Relaxed structures: CaLa2CoBi

Biaxial strain was applied to CaLa2CoBi in the (001) plane. Positive strain is tensile. Indices refer to the conventional cell of the ordered crystal (Imma). The atoms and the rest of the lattice relaxed, so that the only stress is the imposed one.

CaLa2CoBi (Imma), relaxed in r2SCAN (VASP):
{"group": "Imma", "cell": {"a": 7.53, "b": 10.256, "c": 7.611}, "sites": [["Bi", "4b", 0, 0, 0.5], ["Ca", "4d", 0.25, 0.25, 0.75], ["Co", "4e", 0, 0.25, 0.0396], ["La", "4a", 0, 0, 0], ["La", "4c", 0.25, 0.25, 0.25]]}

CaLa2CoBi (Imma), relaxed in PBEsol (VASP):
{"group": "Imma", "cell": {"a": 7.412, "b": 10.191, "c": 7.487}, "sites": [["Bi", "4a", 0, 0, 0], ["Ca", "4d", 0.25, 0.25, 0.75], ["Co", "4e", 0, 0.25, 0.4626], ["La", "4b", 0, 0, 0.5], ["La", "4c", 0.25, 0.25, 0.25]]}

CaLa2CoBi (Imma), -1% biaxial strain in the (001) plane, relaxed in r2SCAN (VASP):
{"group": "Imma", "cell": {"a": 7.454, "b": 10.153, "c": 7.661}, "sites": [["Bi", "4a", 0, 0, 0], ["Ca", "4d", 0.25, 0.25, 0.75], ["Co", "4e", 0, 0.25, 0.4608], ["La", "4b", 0, 0, 0.5], ["La", "4c", 0.25, 0.25, 0.25]]}

CaLa2CoBi (Imma), -1% biaxial strain in the (001) plane, relaxed in PBEsol (VASP):
{"group": "Imma", "cell": {"a": 7.338, "b": 10.088, "c": 7.54}, "sites": [["Bi", "4a", 0, 0, 0], ["Ca", "4d", 0.25, 0.25, 0.75], ["Co", "4e", 0, 0.25, 0.4631], ["La", "4b", 0, 0, 0.5], ["La", "4c", 0.25, 0.25, 0.25]]}

CaLa2CoBi (Imma), -0.5% biaxial strain in the (001) plane, relaxed in r2SCAN (VASP):
{"group": "Imma", "cell": {"a": 7.492, "b": 10.204, "c": 7.636}, "sites": [["Bi", "4a", 0, 0, 0], ["Ca", "4d", 0.25, 0.25, 0.75], ["Co", "4e", 0, 0.25, 0.4606], ["La", "4b", 0, 0, 0.5], ["La", "4c", 0.25, 0.25, 0.25]]}

CaLa2CoBi (Imma), -0.5% biaxial strain in the (001) plane, relaxed in PBEsol (VASP):
{"group": "Imma", "cell": {"a": 7.375, "b": 10.139, "c": 7.513}, "sites": [["Bi", "4b", 0, 0, 0.5], ["Ca", "4d", 0.25, 0.25, 0.75], ["Co", "4e", 0, 0.25, 0.0371], ["La", "4a", 0, 0, 0], ["La", "4c", 0.25, 0.25, 0.25]]}

CaLa2CoBi (Imma), +0.5% biaxial strain in the (001) plane, relaxed in r2SCAN (VASP):
{"group": "Imma", "cell": {"a": 7.567, "b": 10.307, "c": 7.588}, "sites": [["Bi", "4b", 0, 0, 0.5], ["Ca", "4d", 0.25, 0.25, 0.75], ["Co", "4e", 0, 0.25, 0.0398], ["La", "4a", 0, 0, 0], ["La", "4c", 0.25, 0.25, 0.25]]}

CaLa2CoBi (Imma), +0.5% biaxial strain in the (001) plane, relaxed in PBEsol (VASP):
{"group": "Imma", "cell": {"a": 7.449, "b": 10.241, "c": 7.461}, "sites": [["Bi", "4b", 0, 0, 0.5], ["Ca", "4d", 0.25, 0.25, 0.75], ["Co", "4e", 0, 0.25, 0.0376], ["La", "4a", 0, 0, 0], ["La", "4c", 0.25, 0.25, 0.25]]}

CaLa2CoBi (Imma), +1% biaxial strain in the (001) plane, relaxed in r2SCAN (VASP):
{"group": "Imma", "cell": {"a": 7.605, "b": 10.358, "c": 7.565}, "sites": [["Bi", "4a", 0, 0, 0], ["Ca", "4d", 0.25, 0.25, 0.75], ["Co", "4e", 0, 0.25, 0.4599], ["La", "4b", 0, 0, 0.5], ["La", "4c", 0.25, 0.25, 0.25]]}

CaLa2CoBi (Imma), +1% biaxial strain in the (001) plane, relaxed in PBEsol (VASP):
{"group": "Imma", "cell": {"a": 7.486, "b": 10.292, "c": 7.437}, "sites": [["Bi", "4a", 0, 0, 0], ["Ca", "4d", 0.25, 0.25, 0.75], ["Co", "4e", 0, 0.25, 0.4621], ["La", "4b", 0, 0, 0.5], ["La", "4c", 0.25, 0.25, 0.25]]}

CaLa2CoBi (Imma), +1% biaxial strain in the (001) plane, other dimensions held, relaxed in r2SCAN (VASP):
{"group": "Imma", "cell": {"a": 7.605, "b": 10.358, "c": 7.612}, "sites": [["Bi", "4b", 0, 0, 0.5], ["Ca", "4d", 0.25, 0.25, 0.75], ["Co", "4e", 0, 0.25, 0.0403], ["La", "4a", 0, 0, 0], ["La", "4c", 0.25, 0.25, 0.25]]}

CaLa2CoBi (Imma), +1% biaxial strain in the (001) plane, other dimensions held, relaxed in PBEsol (VASP):
{"group": "Imma", "cell": {"a": 7.486, "b": 10.292, "c": 7.487}, "sites": [["Bi", "4a", 0, 0, 0], ["Ca", "4d", 0.25, 0.25, 0.75], ["Co", "4e", 0, 0.25, 0.4618], ["La", "4b", 0, 0, 0.5], ["La", "4c", 0.25, 0.25, 0.25]]}
